Crystal record: Ba2AuO2I (R-3m)

The starting structure is a calculated one, made by putting other elements into a structure from the Materials Project or the Crystallography Open Database and relaxing it with the learned potential PET-OMat.

We optimised the atoms and lattice with plane-wave r2SCAN in VASP, keeping the symmetry. We then ran G0W0@r2SCAN (VASP) on the result.

Computing times, on virtual CPUs of a shared AMD EPYC server
Method | k-points | One run
r2SCAN (VASP) | 6×6×6 | 3.4 min on 2 CPUs
mBJ (VASP) | 6×6×6 | 4.7 min on 1 CPU
DSH (VASP) | 4×4×4 | 3.8 min on 16 CPUs
HSE06 (VASP) | 4×4×4 | 4 min on 16 CPUs
G0W0@r2SCAN (VASP) | 4×4×4 | 11 min on 16 CPUs
One run is the wall time to compute the 6-atom cell from scratch, at fixed geometry with those k-points, plus any analysis of its bands, orbitals and charges, which differs between methods. One run of DSH (VASP) leaves out the run for its permittivity.

The G0W0@r2SCAN gap is rough, as its basis and k-mesh aren't fully converged. Spin-orbit coupling is left out of the properties listed below, though the crystal holds I. The formation energy's elemental references include the I2 molecule. For the thermal conductivity, force constants were fitted to randomly displaced supercells, with k-meshes of their own, for the phonons' Boltzmann equation with three-phonon, four-phonon and isotope scattering. The crystal is perfect, ordered and at its 0 K volume, and conduction and scattering by electrons are left out. With r2SCAN or PBEsol, half of about 90 measured crystals came within a fifth and nine in ten within a factor of 2, not counting the softest and most anharmonic, for which no value is given. Heat that tunnels between modes is added, by Wigner's formula. Where no program gave Born charges under r2SCAN, PBEsol's were used, which in eleven tests changed a value by up to 4%. A learned potential lacks long-range dipole forces, and is typically 10 to 25% from DFT.

{"space_group": "R-3m (No. 166, hexagonal axes)", "abc_angstrom": [4.379, 4.379, 31.243], "angles": [90, 90, 120], "sites": [["O", "6c", 0, 0, 0.0642], ["I", "3b", 0, 0, 0.5], ["Ba", "6c", 0, 0, 0.2509], ["Au", "3a", 0, 0, 0]]}

At 0 K, r2SCAN finds no imaginary vibration at the zone centre.

Property | r2SCAN | G0W0@r2SCAN
Band gap (eV) | 2.52 | 3.44
Formation energy (eV/atom) | −2.166 | n/a
Volume per atom (Å³) | 28.83 | n/a
Mean lattice thermal conductivity at 300 K (W/(m K)) | 2.99 | n/a

In r2SCAN the gap is direct; the valence edge is mainly O p and Au d; the conduction edge is mainly Au p and Ba d. The machine-learned potential PET-OMAD-S disagrees on the mean lattice thermal conductivity at 300 K, giving 1.80 W/(m K). The hybrid DSH in the program VASP disagrees on the band gap, giving 4.76 eV.